Relaxed structures: Si3C2Ge

Biaxial strain was applied to Si3C2Ge in the (100) plane. Positive strain is tensile. Indices refer to the conventional cell of the ordered crystal (I-4m2). The atoms and the rest of the lattice relaxed, so that the only stress is the imposed one.

Si3C2Ge (I-4m2), relaxed in N12 (VASP):
{"group": "I-4m2", "cell": {"a": 3.215, "c": 14.675}, "sites": [["C", "4e", 0, 0, 0.3198], ["Ge", "2a", 0, 0, 0], ["Si", "2d", 0, 0.5, 0.75], ["Si", "4f", 0, 0.5, 0.113]]}

Si3C2Ge (I-4m2), relaxed in HSE06 (our DFT code):
{"group": "I-4m2", "cell": {"a": 3.287, "c": 14.618}, "sites": [["C", "4e", 0, 0, 0.3203], ["Ge", "2a", 0, 0, 0], ["Si", "2d", 0, 0.5, 0.75], ["Si", "4f", 0, 0.5, 0.1094]]}

Si3C2Ge (I-4m2), -3% biaxial strain in the (100) plane, relaxed in r2SCAN (our DFT code):
{"group": "Imm2", "cell": {"a": 3.186, "b": 3.377, "c": 14.241}, "sites": [["C", "2a", 0, 0, 0.3195], ["C", "2a", 0, 0, 0.6786], ["Ge", "2a", 0, 0, 0.9975], ["Si", "2b", 0, 0.5, 0.2508], ["Si", "2b", 0, 0.5, 0.6115], ["Si", "2b", 0, 0.5, 0.8921]]}

Si3C2Ge (I-4m2), -3% biaxial strain in the (100) plane, relaxed in PBEsol (our DFT code):
{"group": "Imm2", "cell": {"a": 3.162, "b": 3.387, "c": 14.355}, "sites": [["C", "2a", 0, 0, 0.3186], ["C", "2a", 0, 0, 0.6783], ["Ge", "2a", 0, 0, 0.9961], ["Si", "2b", 0, 0.5, 0.2514], ["Si", "2b", 0, 0.5, 0.615], ["Si", "2b", 0, 0.5, 0.8905]]}

Si3C2Ge (I-4m2), -3% biaxial strain in the (100) plane, relaxed in N12 (VASP):
{"group": "Imm2", "cell": {"a": 3.118, "b": 3.354, "c": 14.233}, "sites": [["C", "2a", 0, 0, 0.318], ["C", "2a", 0, 0, 0.6785], ["Ge", "2a", 0, 0, 0.9956], ["Si", "2b", 0, 0.5, 0.2515], ["Si", "2b", 0, 0.5, 0.6175], ["Si", "2b", 0, 0.5, 0.889]]}

Si3C2Ge (I-4m2), -3% biaxial strain in the (100) plane, relaxed in HSE06 (our DFT code):
{"group": "Imm2", "cell": {"a": 3.189, "b": 3.378, "c": 14.179}, "sites": [["C", "2a", 0, 0, 0.3191], ["C", "2a", 0, 0, 0.6788], ["Ge", "2a", 0, 0, 0.9973], ["Si", "2b", 0, 0.5, 0.251], ["Si", "2b", 0, 0.5, 0.6126], ["Si", "2b", 0, 0.5, 0.8913]]}

Si3C2Ge (I-4m2), -1.5% biaxial strain in the (100) plane, relaxed in r2SCAN (our DFT code):
{"group": "Imm2", "cell": {"a": 3.235, "b": 3.344, "c": 14.461}, "sites": [["C", "2a", 0, 0, 0.32], ["C", "2a", 0, 0, 0.6791], ["Ge", "2a", 0, 0, 0.9982], ["Si", "2b", 0, 0.5, 0.2505], ["Si", "2b", 0, 0.5, 0.6103], ["Si", "2b", 0, 0.5, 0.8919]]}

Si3C2Ge (I-4m2), -1.5% biaxial strain in the (100) plane, relaxed in HSE06 (our DFT code):
{"group": "Imm2", "cell": {"a": 3.238, "b": 3.342, "c": 14.398}, "sites": [["C", "2b", 0, 0.5, 0.3197], ["C", "2b", 0, 0.5, 0.6794], ["Ge", "2b", 0, 0.5, 0.998], ["Si", "2a", 0, 0, 0.2506], ["Si", "2a", 0, 0, 0.611], ["Si", "2a", 0, 0, 0.8912]]}

Si3C2Ge (I-4m2), +1.5% biaxial strain in the (100) plane, relaxed in r2SCAN (our DFT code):
{"group": "Imm2", "cell": {"a": 3.243, "b": 3.334, "c": 14.902}, "sites": [["C", "2b", 0, 0.5, 0.3202], ["C", "2b", 0, 0.5, 0.6792], ["Ge", "2b", 0, 0.5, 0.9987], ["Si", "2a", 0, 0, 0.2503], ["Si", "2a", 0, 0, 0.6103], ["Si", "2a", 0, 0, 0.8913]]}

Si3C2Ge (I-4m2), +1.5% biaxial strain in the (100) plane, relaxed in PBEsol (our DFT code):
{"group": "Imm2", "cell": {"a": 3.21, "b": 3.308, "c": 15.021}, "sites": [["C", "2a", 0, 0, 0.3197], ["C", "2a", 0, 0, 0.6794], ["Ge", "2a", 0, 0, 0.9985], ["Si", "2b", 0, 0.5, 0.2504], ["Si", "2b", 0, 0.5, 0.6127], ["Si", "2b", 0, 0.5, 0.8894]]}

Si3C2Ge (I-4m2), +1.5% biaxial strain in the (100) plane, relaxed in N12 (VASP):
{"group": "Imm2", "cell": {"a": 3.121, "b": 3.263, "c": 14.893}, "sites": [["C", "2a", 0, 0, 0.3186], ["C", "2a", 0, 0, 0.6796], ["Ge", "2a", 0, 0, 0.9971], ["Si", "2b", 0, 0.5, 0.2507], ["Si", "2b", 0, 0.5, 0.6165], ["Si", "2b", 0, 0.5, 0.8874]]}

Si3C2Ge (I-4m2), +1.5% biaxial strain in the (100) plane, relaxed in HSE06 (our DFT code):
{"group": "Imm2", "cell": {"a": 3.225, "b": 3.337, "c": 14.836}, "sites": [["C", "2b", 0, 0.5, 0.3201], ["C", "2b", 0, 0.5, 0.6792], ["Ge", "2b", 0, 0.5, 0.9978], ["Si", "2a", 0, 0, 0.2505], ["Si", "2a", 0, 0, 0.6111], ["Si", "2a", 0, 0, 0.8914]]}

Si3C2Ge (I-4m2), +3% biaxial strain in the (100) plane, relaxed in r2SCAN (our DFT code):
{"group": "Imm2", "cell": {"a": 3.174, "b": 3.383, "c": 15.122}, "sites": [["C", "2a", 0, 0, 0.3199], ["C", "2a", 0, 0, 0.6788], ["Ge", "2a", 0, 0, 0.996], ["Si", "2b", 0, 0.5, 0.2509], ["Si", "2b", 0, 0.5, 0.6131], ["Si", "2b", 0, 0.5, 0.8913]]}

Si3C2Ge (I-4m2), +3% biaxial strain in the (100) plane, relaxed in PBEsol (our DFT code):
{"group": "Imm2", "cell": {"a": 3.125, "b": 3.357, "c": 15.243}, "sites": [["C", "2a", 0, 0, 0.3188], ["C", "2a", 0, 0, 0.6787], ["Ge", "2a", 0, 0, 0.9958], ["Si", "2b", 0, 0.5, 0.2511], ["Si", "2b", 0, 0.5, 0.6162], ["Si", "2b", 0, 0.5, 0.8894]]}

Si3C2Ge (I-4m2), +3% biaxial strain in the (100) plane, relaxed in N12 (VASP):
{"group": "Imm2", "cell": {"a": 3.08, "b": 3.311, "c": 15.113}, "sites": [["C", "2a", 0, 0, 0.3182], ["C", "2a", 0, 0, 0.679], ["Ge", "2a", 0, 0, 0.9958], ["Si", "2b", 0, 0.5, 0.2511], ["Si", "2b", 0, 0.5, 0.6178], ["Si", "2b", 0, 0.5, 0.8881]]}

Si3C2Ge (I-4m2), +3% biaxial strain in the (100) plane, relaxed in HSE06 (our DFT code):
{"group": "Imm2", "cell": {"a": 3.208, "b": 3.386, "c": 15.056}, "sites": [["C", "2b", 0, 0.5, 0.3201], ["C", "2b", 0, 0.5, 0.6789], ["Ge", "2b", 0, 0.5, 0.9973], ["Si", "2a", 0, 0, 0.2505], ["Si", "2a", 0, 0, 0.6113], ["Si", "2a", 0, 0, 0.8919]]}

Si3C2Ge (I-4m2), +3% biaxial strain in the (100) plane, other dimensions held, relaxed in r2SCAN (our DFT code):
{"group": "Imm2", "cell": {"a": 3.284, "b": 3.383, "c": 15.122}, "sites": [["C", "2b", 0, 0.5, 0.3205], ["C", "2b", 0, 0.5, 0.6792], ["Ge", "2b", 0, 0.5, 0.9984], ["Si", "2a", 0, 0, 0.2503], ["Si", "2a", 0, 0, 0.6098], ["Si", "2a", 0, 0, 0.8919]]}

Si3C2Ge (I-4m2), +3% biaxial strain in the (100) plane, other dimensions held, relaxed in PBEsol (our DFT code):
{"group": "Imm2", "cell": {"a": 3.26, "b": 3.357, "c": 15.243}, "sites": [["C", "2a", 0, 0, 0.3198], ["C", "2a", 0, 0, 0.6796], ["Ge", "2a", 0, 0, 0.9986], ["Si", "2b", 0, 0.5, 0.2503], ["Si", "2b", 0, 0.5, 0.6121], ["Si", "2b", 0, 0.5, 0.8896]]}

Si3C2Ge (I-4m2), +3% biaxial strain in the (100) plane, other dimensions held, relaxed in N12 (VASP):
{"group": "Imm2", "cell": {"a": 3.215, "b": 3.311, "c": 15.113}, "sites": [["C", "2a", 0, 0, 0.3191], ["C", "2a", 0, 0, 0.6802], ["Ge", "2a", 0, 0, 0.9982], ["Si", "2b", 0, 0.5, 0.2502], ["Si", "2b", 0, 0.5, 0.6146], ["Si", "2b", 0, 0.5, 0.8877]]}

Si3C2Ge (I-4m2), +3% biaxial strain in the (100) plane, other dimensions held, relaxed in HSE06 (our DFT code):
{"group": "Imm2", "cell": {"a": 3.288, "b": 3.386, "c": 15.056}, "sites": [["C", "2a", 0, 0, 0.3203], ["C", "2a", 0, 0, 0.6793], ["Ge", "2a", 0, 0, 0.9979], ["Si", "2b", 0, 0.5, 0.2505], ["Si", "2b", 0, 0.5, 0.6103], ["Si", "2b", 0, 0.5, 0.8917]]}
